Magnetic moments of Mn2Ti2O7 (C2/m)

The starting structure is that of Cd2V2O7 (C2/m), with Cd replaced by Mn, and V replaced by Ti.

VASP relaxed the atoms and the lattice in PBE+U, with PBE PAW potentials (O, Ti_pv, Mn_pv), a 520 eV cutoff, Gaussian smearing of 0.05 eV, U = 3.9 eV on Mn d and 5×5×2 k-points along the computed cell's own vectors. r2SCAN was run once at that geometry, with no U, from the same starting spins. The spins are collinear and spin–orbit coupling is left out, so no moment has an orbital part. An atom's moment is the part within a sphere round it, so the atoms' moments needn't add up to the cell's. In a test, such moments on V to Ni lay typically 0.2 to 0.4 μB from measured ordered moments. In a test, a search of spin orders like the one below ended with antiparallel spins for three in four known antiferromagnets, and with parallel ones for seven in eight ferromagnets.

Computing times, on virtual CPUs of a shared server
Method | k-points | Work | Runs | Total CPU time
PBE+U (VASP) | 5×5×2 | 1 cell of 22 atoms, relaxed | 8 | 2.3 h
r2SCAN (VASP) | 5×5×2 | 1 cell of 22 atoms, fixed geometry | 1 | 38 min
A total includes any relaxation, mostly from another method's geometry, and further runs for band edges, spin states, other properties or references, whose cells and meshes can differ.

A machine-learned potential finds that the relaxed structure, once disturbed, distorts and gains about 35 meV per atom or more. The PBE+U formation energy is against the pure elements, each relaxed by the same method but with no U on Mn. It includes the fitted corrections of Wang et al. (2021) that the Materials Project uses: −0.687 eV for each O and −1.668 eV for each Mn. In a test on known compounds, such values lay typically 0.05 eV per atom from measured enthalpies, and over 0.18 in one case of ten. It doesn't show whether the crystal is stable against other compounds.

Net spin moment of the 22-atom cell: PBE+U gives 0.00 μB, r2SCAN gives 0.00 μB
Formation energy: PBE+U gives −2.742 eV/atom
Volume: PBE+U gives 12.92 Å³ per atom

In PBE+U the state given has antiparallel spins that cancel, and a gap at the computed k-points. Its spins started with sizes of 5 μB on Mn. The cell was doubled to hold this order. The crystal was first relaxed from a start with parallel spins, and two other patterns of signs were then tried at that geometry. The lower lay 2 meV per atom of Mn below the first state, so it was relaxed in its turn and is the one given. The first had parallel spins, with a net moment of 16.00 μB for this cell. So small a difference leaves the true order open. The relaxation kept the symmetry of the atoms and their starting spins. Any distortions of under 0.02 Å were then averaged out.

The crystal is monoclinic (C2/m). Its 22-atom cell in fractional coordinates:
a, b, c = 5.373, 5.373, 10.552 Å; α, β, γ = 99.13°, 99.13°, 104.88°
O 0.9773 0.6199 0.1503
O 0.3801 0.0227 0.3497
O 0.0227 0.3801 0.3497
O 0.6199 0.9773 0.1503
O 0 0 0
O 0.562 0.562 0.3796
O 0.438 0.438 0.1204
O 0.9773 0.6199 0.6503
O 0.3801 0.0227 0.8497
O 0.0227 0.3801 0.8497
O 0.6199 0.9773 0.6503
O 0 0 0.5
O 0.562 0.562 0.8796
O 0.438 0.438 0.6204
Ti 0.2376 0.2376 0.4463
Ti 0.7624 0.7624 0.0537
Ti 0.2376 0.2376 0.9463
Ti 0.7624 0.7624 0.5537
Mn 0.3214 0.6786 0.25
Mn 0.6786 0.3214 0.25
Mn 0.3214 0.6786 0.75
Mn 0.6786 0.3214 0.75

Spin moments in μB, in the same order of atoms:
PBE+U: −0.05 −0.05 0.05 0.05 0.00 0.00 0.00 0.05 0.05 −0.05 −0.05 0.00 0.00 0.00 0.00 0.00 0.00 0.00 3.85 −3.85 −3.85 3.85
r2SCAN: −0.04 −0.04 0.04 0.04 0.00 0.00 0.00 0.04 0.04 −0.04 −0.04 0.00 0.00 0.00 0.00 0.00 0.00 0.00 3.70 −3.70 −3.70 3.70